Crystal record: AlGa3S2Se4 (Cm)

This crystal was built from Ga2SSe2 (I41md) by replacing 25% of the Ga by Al in an ordered pattern.

Method
Structure relaxed by r2SCAN in a DFT program. Also run on that structure: the hybrid HSE06. Relaxed separately: PBEsol and the machine-learned potential MACE-MPA-0.

Computing times, on virtual CPUs of a shared AMD EPYC server
Method | k-points | One run
r2SCAN | 5×5×5 | 2.2 min on 1 CPU
PBEsol | 5×5×5 | 82 s on 1 CPU
r2SCAN+D4 | 5×5×5 | 69 s on 1 CPU
HSE06 | 3×3×3 | 56 s on 2 CPUs
MACE-MPA-0 | n/a | under 1 s on 1 CPU
One run is the wall time to compute the 10-atom cell from scratch, at fixed geometry with those k-points, plus any analysis of its bands, orbitals and charges, which differs between methods.

The formation energy's elemental references include the S8 molecule.

Properties
Property | Method and value
Band gap (eV) | r2SCAN gives 2.36, HSE06 gives 2.86, PBEsol gives 1.81
Formation energy (eV/atom) | r2SCAN gives −0.798, PBEsol gives −0.643, MACE-MPA-0 gives −0.683
Volume per atom (Å³) | r2SCAN gives 27.58, PBEsol gives 27.07, MACE-MPA-0 gives 28.58
Mean static permittivity | r2SCAN gives 7.4, PBEsol gives 8.2
Bulk modulus (GPa) | PBEsol gives 27, MACE-MPA-0 gives 26
Harmonic-mean electron mass (m_e) | PBEsol gives 0.224

In r2SCAN the gap is direct; the valence edge is mainly Se p.

Stability
At 0 K, r2SCAN finds no imaginary vibration at the zone centre.

Structure
The crystal is monoclinic (Cm). Its primitive cell in extended XYZ format, in Å:
10
Lattice="-3.5064 3.488 5.6249 3.5064 -3.4985 5.6314 3.5064 3.4985 -5.6314" pbc="T T T"
S 0 0.004 7.178
S 3.506 -0.017 4.395
Al 3.506 -1.862 5.617
Ga -1.663 3.492 2.803
Ga 0 5.332 0.004
Ga 1.663 3.492 2.803
Se 0 1.714 2.39
Se -1.723 3.492 5.224
Se 0 5.279 2.424
Se 1.723 3.492 5.224

Al has 1 S at 2.21 and 3 Se at 2.41 to 2.45 Å; Ga has 1 S at 2.23 and 3 Se at 2.42 to 2.47 Å.